Crystal record: CdGa7 (Fm-3m)

CdGa7 was derived from MgIn7 (Fm-3m) by replacing Mg by Cd, then replacing In by Ga.

How was it computed?
VASP relaxed the cell in r2SCAN, with PBE PAW potentials (Ga_d, Cd), a 450 eV cutoff, Gaussian smearing of 0.1 eV. A copy was also relaxed with the hybrid HSE06 (VASP) and PBEsol (VASP).

Computing times, on virtual CPUs of a shared Intel Xeon server
Method | k-points | One run
r2SCAN (VASP) | 7×7×7 | not given
r2SCAN (GPAW) | 7×7×7 | 84 s on 4 CPUs
PBEsol (VASP) | 7×7×7 | not given
TPSS (VASP) | 7×7×7 | not given
HSE06 (VASP) | 6×6×6 | not given
One run is the wall time to compute the 8-atom cell from scratch, at fixed geometry with those k-points, plus any analysis of its bands, orbitals and charges, which differs between methods. HSE06 (VASP) takes its exact exchange from every second k-point along each axis.

A machine-learned potential finds that this structure, once disturbed, distorts and gains at least 19 meV per atom. HSE06 tends to make a metal's bands too wide and its moments too large, so a GGA is often nearer to measurement. The density of states is a broadened average over interpolated bands, and can be 20% or more from the value at the Fermi level itself.

Where are the atoms?
data_CdGa7
_symmetry_space_group_name_H-M 'Fm-3m'
_symmetry_Int_Tables_number 225
_cell_length_a 8.391
_cell_length_b 8.391
_cell_length_c 8.391
_cell_angle_alpha 90
_cell_angle_beta 90
_cell_angle_gamma 90
loop_
_atom_site_label
_atom_site_fract_x
_atom_site_fract_y
_atom_site_fract_z
Cd1 0 0 0
Ga1 0 0 0.5
Ga2 0 0.25 0.25

What is known of its stability?
At 0 K, GAM in the program VASP finds no imaginary vibration at the zone centre, though the machine-learned potential MACE-MPA-0 finds a vibration that is very soft or unstable. In r2SCAN it is unstable against its elements.

What does the calculation predict?
Property | Method and value
Formation energy (eV/atom) | r2SCAN gives 0.140, HSE06 gives 0.077, PBEsol gives 0.034
Volume per atom (Å³) | r2SCAN gives 18.46, HSE06 gives 19.13, PBEsol gives 18.24
Bulk modulus (GPa) | PBEsol gives 61
Density of states at E_F (states/eV per atom) | r2SCAN gives 0.27, HSE06 gives 0.38, PBEsol gives 0.29

It has no band gap in r2SCAN, and the states at the Fermi level are mainly Ga p and Ga s. It has none in HSE06 either. BLYP in the program Quantum ESPRESSO disagrees on the volume per atom, giving 21.99 Å³. GAM in the program VASP disagrees on the formation energy, giving −0.178 eV/atom.